Relaxed structures: Sr2IrZn

Films of Sr2IrZn with (11-20) faces were cut to different thicknesses. Each has the bulk's composition, and bare surfaces. The in-plane lattice was held at the bulk's, and all atoms relaxed.

The (11-20) surface of Sr2IrZn (R3m), 6.5 Å film, relaxed in r2SCAN:
12
Lattice="8.3738 0.052 0 -2.2955 7.1609 0 0 0 17.3225" pbc="T T F"
Sr 3.52 2.314 6.53
Sr 7.211 3.498 6.515
Zn 4.539 5.511 6.529
Ir 6.073 0.704 6.576
Sr 8.327 0.116 8.661
Zn 5.71 1.824 8.661
Ir 4.961 4.272 8.661
Sr 2.308 6.039 8.661
Ir 6.073 0.704 10.746
Sr 3.52 2.314 10.793
Sr 7.211 3.498 10.807
Zn 4.539 5.511 10.794

The (11-20) surface of Sr2IrZn (R3m), 6.5 Å film, relaxed in PBEsol:
12
Lattice="8.1744 0.0014 0 -2.2839 7.1247 0 0 0 17.3225" pbc="T T F"
Sr 7.033 3.441 6.544
Zn 4.395 5.436 6.512
Ir 5.931 0.665 6.583
Sr 3.41 2.264 6.554
Sr 8.126 0.062 8.661
Zn 5.563 1.789 8.661
Ir 4.809 4.213 8.661
Sr 2.216 5.99 8.661
Ir 5.931 0.665 10.74
Sr 3.41 2.264 10.769
Sr 7.033 3.441 10.779
Zn 4.395 5.436 10.811

The (11-20) surface of Sr2IrZn (R3m), 10.8 Å film, relaxed in r2SCAN:
20
Lattice="8.3738 0.052 0 -2.2955 7.1609 0 0 0 21.6451" pbc="T T F"
Zn 4.552 5.57 6.449
Sr 3.543 2.331 6.531
Sr 7.222 3.481 6.548
Ir 6.077 0.735 6.683
Ir 4.944 4.253 8.527
Sr 8.343 0.072 8.649
Sr 2.306 6.011 8.613
Zn 5.69 1.86 8.788
Ir 6.117 0.518 10.823
Sr 3.391 2.392 10.823
Sr -1.149 3.614 10.823
Zn 4.567 5.307 10.823
Zn 5.69 1.86 12.858
Sr 8.343 0.072 12.996
Sr 2.306 6.011 13.032
Ir 4.944 4.253 13.118
Ir 6.077 0.735 14.962
Sr 3.543 2.331 15.114
Sr 7.222 3.481 15.097
Zn 4.552 5.57 15.196

The (11-20) surface of Sr2IrZn (R3m), 10.8 Å film, relaxed in PBEsol:
20
Lattice="8.1744 0.0014 0 -2.2839 7.1247 0 0 0 21.6451" pbc="T T F"
Zn 4.405 5.502 6.449
Sr 3.426 2.279 6.57
Sr 7.049 3.427 6.593
Ir 5.934 0.702 6.704
Ir 4.797 4.195 8.534
Sr 2.208 5.957 8.626
Sr 8.152 0.022 8.659
Zn 5.542 1.819 8.806
Ir 5.973 0.468 10.823
Sr 3.281 2.347 10.823
Sr -1.127 3.596 10.823
Zn 4.429 5.23 10.823
Zn 5.542 1.819 12.839
Sr 8.152 0.022 12.986
Sr 2.208 5.957 13.019
Ir 4.797 4.195 13.111
Ir 5.934 0.702 14.941
Sr 3.426 2.279 15.075
Sr 7.049 3.427 15.052
Zn 4.405 5.502 15.196

The (11-20) surface of Sr2IrZn (R3m), 15.1 Å film, relaxed in r2SCAN:
28
Lattice="8.3738 0.052 0 -2.2955 7.1609 0 0 0 25.9676" pbc="T T F"
Zn 4.567 5.592 6.441
Sr 3.541 2.35 6.524
Sr 7.238 3.483 6.543
Ir 6.077 0.753 6.687
Ir 4.959 4.258 8.504
Sr 8.349 0.09 8.647
Sr 2.308 6.018 8.597
Zn 5.693 1.85 8.802
Sr 3.413 2.396 10.829
Sr 7.214 3.635 10.841
Zn 4.564 5.349 10.754
Ir 6.106 0.558 10.881
Zn 5.685 1.838 12.984
Ir 4.929 4.219 12.984
Sr 2.275 5.965 12.984
Sr 6.071 7.19 12.984
Ir 6.106 0.558 15.086
Sr 3.413 2.396 15.138
Sr 7.214 3.635 15.126
Zn 4.564 5.349 15.214
Zn 5.693 1.85 17.166
Sr 8.349 0.09 17.321
Sr 2.308 6.018 17.37
Ir 4.959 4.258 17.464
Ir 6.077 0.753 19.281
Sr 3.541 2.35 19.444
Sr 7.238 3.483 19.424
Zn 4.567 5.592 19.527

The (11-20) surface of Sr2IrZn (R3m), 15.1 Å film, relaxed in PBEsol:
28
Lattice="8.1744 0.0014 0 -2.2839 7.1247 0 0 0 25.9676" pbc="T T F"
Zn 4.414 5.522 6.439
Sr 3.425 2.299 6.567
Sr 7.06 3.433 6.591
Ir 5.932 0.719 6.71
Ir 4.81 4.201 8.512
Sr 2.214 5.967 8.618
Sr 8.151 0.038 8.66
Zn 5.546 1.812 8.823
Sr 3.312 2.352 10.843
Zn 4.426 5.278 10.76
Ir 5.96 0.517 10.888
Sr -1.142 3.563 10.853
Zn 5.543 1.789 12.984
Ir 4.789 4.16 12.984
Sr 2.187 5.904 12.984
Sr 5.889 7.097 12.984
Ir 5.96 0.517 15.08
Sr 3.312 2.352 15.125
Sr -1.142 3.563 15.114
Zn 4.426 5.278 15.208
Zn 5.546 1.812 17.145
Sr 8.151 0.038 17.308
Sr 2.214 5.967 17.349
Ir 4.81 4.201 17.456
Ir 5.932 0.719 19.258
Sr 3.425 2.299 19.401
Sr 7.06 3.433 19.377
Zn 4.414 5.522 19.528

The (11-20) surface of Sr2IrZn (R3m), 19.5 Å film, relaxed in r2SCAN:
36
Lattice="8.3738 0.052 0 -2.2955 7.1609 0 0 0 30.2902" pbc="T T F"
Zn 4.559 5.592 6.414
Sr 3.546 2.351 6.506
Sr 7.237 3.491 6.525
Ir 6.08 0.758 6.667
Ir 4.958 4.265 8.482
Sr 8.343 0.088 8.627
Sr 2.319 6.026 8.585
Zn 5.698 1.858 8.783
Zn 4.568 5.357 10.739
Sr 3.423 2.405 10.818
Sr 7.217 3.638 10.829
Ir 6.105 0.576 10.871
Zn 5.698 1.826 12.993
Ir 4.939 4.211 12.964
Sr 2.286 5.976 12.97
Sr 6.067 7.193 12.975
Ir 6.098 0.613 15.145
Sr 3.443 2.402 15.145
Sr 7.201 3.611 15.145
Zn 4.557 5.391 15.145
Zn 5.698 1.826 17.297
Ir 4.939 4.211 17.326
Sr 2.286 5.976 17.32
Sr 6.067 7.193 17.315
Ir 6.105 0.576 19.419
Sr 3.423 2.405 19.472
Sr 7.217 3.638 19.461
Zn 4.568 5.357 19.551
Zn 5.698 1.858 21.507
Sr 8.343 0.088 21.664
Sr 2.319 6.026 21.705
Ir 4.958 4.265 21.808
Ir 6.08 0.758 23.623
Sr 3.546 2.351 23.784
Sr 7.237 3.491 23.765
Zn 4.559 5.592 23.876

The (11-20) surface of Sr2IrZn (R3m), 19.5 Å film, relaxed in PBEsol:
36
Lattice="8.1744 0.0014 0 -2.2839 7.1247 0 0 0 30.2902" pbc="T T F"
Zn 4.406 5.522 6.435
Sr 3.428 2.295 6.568
Sr 7.061 3.441 6.592
Ir 5.937 0.723 6.708
Ir 4.81 4.204 8.508
Sr 2.22 5.974 8.622
Sr 8.149 0.037 8.657
Zn 5.551 1.818 8.822
Sr 3.318 2.361 10.847
Zn 4.429 5.285 10.757
Ir 5.96 0.531 10.896
Sr -1.139 3.568 10.856
Zn 5.553 1.781 13.004
Ir 4.798 4.155 12.974
Sr 2.191 5.918 12.983
Sr 5.888 7.106 12.985
Ir 5.95 0.576 15.145
Sr 3.337 2.362 15.145
Sr 7.019 3.547 15.145
Zn 4.417 5.328 15.145
Zn 5.553 1.781 17.286
Ir 4.798 4.155 17.316
Sr 2.191 5.918 17.307
Sr 5.888 7.106 17.305
Ir 5.96 0.531 19.394
Sr 3.318 2.361 19.444
Sr -1.139 3.568 19.434
Zn 4.429 5.285 19.533
Zn 5.551 1.818 21.468
Sr 8.149 0.037 21.633
Sr 2.22 5.974 21.668
Ir 4.81 4.204 21.782
Ir 5.937 0.723 23.582
Sr 3.428 2.295 23.722
Sr 7.061 3.441 23.698
Zn 4.406 5.522 23.855
